Relaxed structures: In5Ga3P4As4

In In5Ga3P4As4, every P atom was replaced by N or Sb. Each began in the structure of In5Ga3P4As4, and the atoms and the lattice relaxed within its symmetry.

In5Ga3P4As4 (R3m), relaxed in PBEsol (VASP):
{"group": "R3m", "cell": {"a": 4.117, "c": 80.93}, "sites": [["As", "3a", 0, 0, 0.281], ["As", "3a", 0, 0, 0.53], ["As", "3a", 0, 0, 0.7813], ["As", "3a", 0, 0, 0.9031], ["Ga", "3a", 0, 0, 0.1242], ["Ga", "3a", 0, 0, 0.751], ["Ga", "3a", 0, 0, 0.8728], ["In", "3a", 0, 0, 0.0022], ["In", "3a", 0, 0, 0.2487], ["In", "3a", 0, 0, 0.3777], ["In", "3a", 0, 0, 0.4974], ["In", "3a", 0, 0, 0.6267], ["P", "3a", 0, 0, 0.0335], ["P", "3a", 0, 0, 0.1533], ["P", "3a", 0, 0, 0.4092], ["P", "3a", 0, 0, 0.658]]}

In5Ga3N4As4 (R3m), unstable to distortion according to a learned potential, relaxed in PBEsol (VASP):
{"group": "R3m", "cell": {"a": 3.773, "c": 75.865}, "sites": [["As", "3a", 0, 0, 0.0972], ["As", "3a", 0, 0, 0.2226], ["As", "3a", 0, 0, 0.4749], ["As", "3a", 0, 0, 0.7132], ["Ga", "3a", 0, 0, 0.1293], ["Ga", "3a", 0, 0, 0.255], ["Ga", "3a", 0, 0, 0.8767], ["In", "3a", 0, 0, 0.3627], ["In", "3a", 0, 0, 0.51], ["In", "3a", 0, 0, 0.6232], ["In", "3a", 0, 0, 0.7471], ["In", "3a", 0, 0, 0.993], ["N", "3a", 0, 0, 0.3347], ["N", "3a", 0, 0, 0.5946], ["N", "3a", 0, 0, 0.851], ["N", "3a", 0, 0, 0.9647]]}

In5Ga3Sb4As4 (R3m), relaxed in PBEsol (VASP):
{"group": "R3m", "cell": {"a": 4.352, "c": 85.565}, "sites": [["As", "3a", 0, 0, 0.0972], ["As", "3a", 0, 0, 0.2163], ["As", "3a", 0, 0, 0.467], ["As", "3a", 0, 0, 0.7231], ["Ga", "3a", 0, 0, 0.126], ["Ga", "3a", 0, 0, 0.245], ["Ga", "3a", 0, 0, 0.8751], ["In", "3a", 0, 0, 0.0004], ["In", "3a", 0, 0, 0.3798], ["In", "3a", 0, 0, 0.4978], ["In", "3a", 0, 0, 0.6213], ["In", "3a", 0, 0, 0.754], ["Sb", "3a", 0, 0, 0.3468], ["Sb", "3a", 0, 0, 0.5885], ["Sb", "3a", 0, 0, 0.8441], ["Sb", "3a", 0, 0, 0.9678]]}
